Relaxed structures: TiO2

In TiO2, one O atom in 16 (2-fold site) was replaced by N or Br. All runs used one cell of 24 atoms, in which the atoms and the lattice relaxed.

TiO2 (Pnma), relaxed in PBEsol (VASP):
{"group": "Pnma", "cell": {"a": 5.913, "b": 3.719, "c": 9.031}, "sites": [["O", "4c", 0.0437, 0.75, 0.5812], ["O", "4c", 0.2437, 0.75, 0.2599], ["Ti", "4c", 0.0096, 0.25, 0.6354]]}

N substituting for O (2-fold site) in TiO2 (Pnma), 1 in 16, spin-polarized, relaxed in PBEsol (VASP):
24
Lattice="-6.0348 3.7723 -0.0124 6.0348 3.7723 0.0124 -0.0221 3.7723 -8.8562" pbc="T T T"
O -3.038 8.488 -8.107
O 2.952 8.488 -8.049
Ti -3.034 6.602 -7.64
Ti 3.001 6.601 -7.628
O -4.55 6.637 -6.662
O 1.484 6.566 -6.65
O -1.533 6.602 -6.634
O 4.502 6.602 -6.622
Ti -0.021 2.83 -5.65
Ti -0.021 6.601 -5.65
O 0.004 4.715 -5.183
O 0.048 8.488 -5.229
O -0.065 2.819 -3.668
O -0.065 6.612 -3.668
Ti 0.059 8.488 -3.25
Ti -0.019 4.715 -3.218
O -4.473 4.715 -2.238
O -1.508 4.715 -2.209
O 1.455 4.715 -2.21
N 4.526 4.715 -2.199
Ti -3.005 4.715 -1.216
Ti 2.952 4.715 -1.172
O -2.975 2.819 -0.766
O 3.059 2.839 -0.754

Br substituting for O (2-fold site) in TiO2 (Pnma), 1 in 16, relaxed in PBEsol (VASP):
24
Lattice="-6.0177 3.7875 0.128 6.0177 3.7875 -0.128 0.2023 3.7875 -8.6721" pbc="T T T"
O -3.059 8.522 -7.954
O 2.69 8.522 -8.043
Ti 2.911 6.58 -7.59
Ti -3.107 6.676 -7.462
O 1.393 6.493 -6.59
O 4.382 6.635 -6.581
O -1.635 6.621 -6.453
O -4.624 6.763 -6.462
Ti -0.059 2.869 -5.536
Ti -0.059 6.6 -5.536
O 0.083 8.522 -5.185
O -0.164 4.734 -5.042
O 0.056 2.803 -3.558
O 0.056 6.665 -3.558
Ti 0.492 8.522 -3.321
Ti 0.158 4.734 -3.135
O -3.826 4.734 -2.71
O 1.855 4.734 -2.517
O -1.061 4.734 -1.777
Ti -2.757 4.734 -1.197
Ti 3.018 4.734 -1.141
Br -0.447 0.947 -0.948
O 3.064 2.838 -0.884
O -2.953 2.843 -0.756
